Orthorhombic Ta4MnZn3Al4 from first principles

The starting structure is that of TaZnAl (Amm2), with the Zn on one of its sites replaced by Mn.

VASP relaxed the atoms and the lattice in PBE, with PBE PAW potentials (Al, Mn_pv, Zn, Ta_pv), a 520 eV cutoff, Gaussian smearing of 0.1 eV and 3×6×6 k-points along the computed cell's own vectors. The spins are collinear and spin–orbit coupling is left out, so no moment has an orbital part. An atom's moment is the part within a sphere round it, so the atoms' moments needn't add up to the cell's. In a test, such moments on V to Ni lay typically 0.2 to 0.4 μB from measured ordered moments. In a test, a search of spin orders like the one below ended with antiparallel spins for three in four known antiferromagnets, and with parallel ones for seven in eight ferromagnets.

Computing times, on virtual CPUs of a shared Intel Xeon server
Method | k-points | Work | Runs | Total CPU time
PBE (VASP) | 3×6×6 | 1 cell of 12 atoms, relaxed | 7 | 4.8 h
A total includes any relaxation, mostly from another method's geometry, and further runs for band edges, spin states, other properties or references, whose cells and meshes can differ.

The PBE formation energy is against the pure elements, each relaxed by the same method, and has no fitted corrections. In a test on known compounds, such values lay typically 0.05 eV per atom from measured enthalpies, and over 0.18 in one case of ten. It doesn't show whether the crystal is stable against other compounds.

Property | Method and value
Net spin moment of the 12-atom cell | PBE gives 2.47 μB
Formation energy | PBE gives −0.249 eV/atom
Volume | PBE gives 15.16 Å³ per atom

In PBE the state given has parallel spins, and no gap or one of under 0.1 eV. Its spins started with sizes of 4 μB on Mn. The crystal was first relaxed from a start with parallel spins, and two other patterns of signs were then tried at that geometry. The first state is the one given. The nearest other had antiparallel spins that cancel, and lay 2 meV per atom of Mn above it. So small a difference leaves the true order open. The relaxation kept the symmetry of the atoms and their starting spins. Any distortions of under 0.02 Å were then averaged out.

The crystal is orthorhombic (Amm2). Its 12-atom cell in extended XYZ format, in Å:
12
Lattice="8.2872 0 0 0 2.5309 4.338 0 -2.5309 4.338" pbc="T T T"
Al 6.233 0 0.045
Al 2.054 0 0.045
Al 4.144 1.228 3.563
Al 4.144 -1.228 3.563
Mn 4.144 0 1.442
Zn 0 -1.217 5.102
Zn 0 1.217 5.102
Zn 0 0 7.199
Ta 5.654 0 5.764
Ta 6.681 0 2.895
Ta 1.606 0 2.895
Ta 2.634 0 5.764

Spin moments in μB, in the same order of atoms:
PBE: −0.01 −0.01 −0.01 −0.01 2.12 0.00 0.00 0.00 0.03 0.08 0.08 0.03